Computed properties of Sc3TiPd4 (I4/mmm)

The starting structure is a calculated one from the Alexandria database (agm005917360).

We optimised the atoms and lattice with plane-wave r2SCAN in VASP, keeping the symmetry. We then ran TPSS (VASP) on the result. For comparison we relaxed it with PBEsol (VASP) and the machine-learned potential PET-MAD-S 1.6.

Computing times, on virtual CPUs of a shared Intel Xeon server
Method | k-points | One run
r2SCAN (VASP) | 9×9×9 | 4.5 min on 2 CPUs
PBEsol (VASP) | 9×9×9 | 3.9 min on 1 CPU
rMS-RPBEl (VASP) | 9×9×9 | 11 min on 1 CPU
TPSS (VASP) | 9×9×9 | 62 min on 1 CPU
PET-MAD-S 1.6 | n/a | under 1 s on 1 CPU
One run is the wall time to compute the 8-atom cell from scratch, at fixed geometry with those k-points, plus any analysis of its bands, orbitals and charges, which differs between methods.

The density of states is a broadened average over interpolated bands, and can be 20% or more from the value at the Fermi level itself. The k-mesh alone can make changes of about 3% in the density of states, so its trend here is hardly resolved.

The crystal is tetragonal, I4/mmm (No. 139), with a = 4.629 Å, c = 13.018 Å. Its sites are Sc 2a (0, 0, 0), 4e (0, 0, 0.2523); Ti 2b (0, 0, 1/2); Pd 8g (0, 1/2, 0.1186).

At 0 K, PET-MAD-S 1.6 finds no imaginary vibration in a supercell of 64 atoms.

Property | r2SCAN | PBEsol | PET-MAD-S 1.6 | TPSS
Formation energy (eV/atom) | −0.801 | −0.768 | −0.811 | n/a
Volume per atom (Å³) | 17.43 | 16.92 | 17.33 | n/a
Bulk modulus (GPa) | n/a | n/a | 110 | n/a
Density of states at E_F (states/eV per atom) | 0.84 | 0.94 | n/a | 0.95

It has no band gap in r2SCAN. r2SCAN in the program GPAW has no result, as it didn't converge within the allowed steps.